Relaxed structures: MgIn3Sn2

The outermost plane of Sn on both faces of a (010) film of MgIn3Sn2 was replaced by Ga, Ge or Sb. The film has 12 atoms in its cell. They relaxed, at the in-plane lattice that an earlier step gave it.

A (010) film of MgIn3Sn2, about 14 Å thick (on the ordered crystal's own axes), relaxed in PBEsol:
12
Lattice="4.7942 0 0 0 4.3818 0 0 0 24.7782" pbc="T T F"
In 0 0 6.507
Sn 2.397 2.191 6.689
In 2.397 0 8.872
Mg 0 2.191 8.89
In 0 0 11.161
Sn 2.397 2.191 11.231
Sn 2.397 0 13.547
In 0 2.191 13.617
Mg 0 0 15.888
In 2.397 2.191 15.907
Sn 2.397 0 18.089
In 0 2.191 18.271

A (010) film of MgIn3Sn2, about 14 Å thick (on the ordered crystal's own axes), relaxed in r2SCAN:
12
Lattice="4.7942 0 0 0 4.3818 0 0 0 24.7782" pbc="T T F"
In 0 0 6.353
Sn 2.397 2.191 6.618
In 2.397 0 8.785
Mg 0 2.191 8.803
In 0 0 11.096
Sn 2.397 2.191 11.197
Sn 2.397 0 13.581
In 0 2.191 13.682
Mg 0 0 15.976
In 2.397 2.191 15.993
Sn 2.397 0 18.161
In 0 2.191 18.426

A (010) film of MgIn3Sn2, about 14 Å thick (on the ordered crystal's own axes), with Ga for the outermost Sn, relaxed in PBEsol:
12
Lattice="4.7942 0 0 0 4.3818 0 0 0 24.7655" pbc="T T F"
In 0 0 6.54
Ga 2.397 2.191 6.84
In 2.397 0 8.814
Mg 0 2.191 8.864
Sn 2.397 2.191 11.07
In 0 0 11.202
In 0 2.191 13.563
Sn 2.397 0 13.695
Mg 0 0 15.902
In 2.397 2.191 15.952
Ga 2.397 0 17.925
In 0 2.191 18.225

A (010) film of MgIn3Sn2, about 14 Å thick (on the ordered crystal's own axes), with Ga for the outermost Sn, relaxed in r2SCAN:
12
Lattice="4.7942 0 0 0 4.3818 0 0 0 24.7655" pbc="T T F"
In 0 0 6.321
Ga 2.397 2.191 6.766
In 2.397 0 8.695
Mg 0 2.191 8.728
Sn 2.397 2.191 10.897
In 0 0 11.181
In 0 2.191 13.585
Sn 2.397 0 13.869
Mg 0 0 16.037
In 2.397 2.191 16.071
Ga 2.397 0 17.999
In 0 2.191 18.444

A (010) film of MgIn3Sn2, about 14 Å thick (on the ordered crystal's own axes), with Ge for the outermost Sn, relaxed in PBEsol:
12
Lattice="4.7942 0 0 0 4.3818 0 0 0 24.7655" pbc="T T F"
In 0 0 6.405
Ge 2.397 2.191 6.995
In 2.397 0 8.794
Mg 0 2.191 8.813
In 0 0 11.126
Sn 2.397 2.191 11.201
Sn 2.397 0 13.564
In 0 2.191 13.64
Mg 0 0 15.952
In 2.397 2.191 15.972
Ge 2.397 0 17.77
In 0 2.191 18.36

A (010) film of MgIn3Sn2, about 14 Å thick (on the ordered crystal's own axes), with Ge for the outermost Sn, relaxed in r2SCAN:
12
Lattice="4.7942 0 0 0 4.3818 0 0 0 24.7655" pbc="T T F"
In 0 0 6.21
Ge 2.397 2.191 6.96
In 2.397 0 8.71
Mg 0 2.191 8.744
In 0 0 11.075
Sn 2.397 2.191 11.202
Sn 2.397 0 13.563
In 0 2.191 13.69
Mg 0 0 16.022
In 2.397 2.191 16.055
Ge 2.397 0 17.805
In 0 2.191 18.555

A (010) film of MgIn3Sn2, about 14 Å thick (on the ordered crystal's own axes), with Sb for the outermost Sn, relaxed in PBEsol:
12
Lattice="4.7942 0 0 0 4.3818 0 0 0 24.7655" pbc="T T F"
In 0 0 6.35
Sb 2.397 2.191 6.813
Mg 0 2.191 8.827
In 2.397 0 8.905
In 0 0 11.077
Sn 2.397 2.191 11.247
Sn 2.397 0 13.519
In 0 2.191 13.689
Mg 0 0 15.938
In 2.397 2.191 15.86
Sb 2.397 0 17.952
In 0 2.191 18.416

A (010) film of MgIn3Sn2, about 14 Å thick (on the ordered crystal's own axes), with Sb for the outermost Sn, relaxed in r2SCAN:
12
Lattice="4.7942 0 0 0 4.3818 0 0 0 24.7655" pbc="T T F"
In 0 0 5.818
Sb 2.397 2.191 6.684
Mg 0 2.191 8.631
In 2.397 0 8.747
In 0 0 10.923
Sn 2.397 2.191 11.271
Sn 2.397 0 13.494
In 0 2.191 13.843
In 2.397 2.191 16.018
Mg 0 0 16.135
Sb 2.397 0 18.081
In 0 2.191 18.948
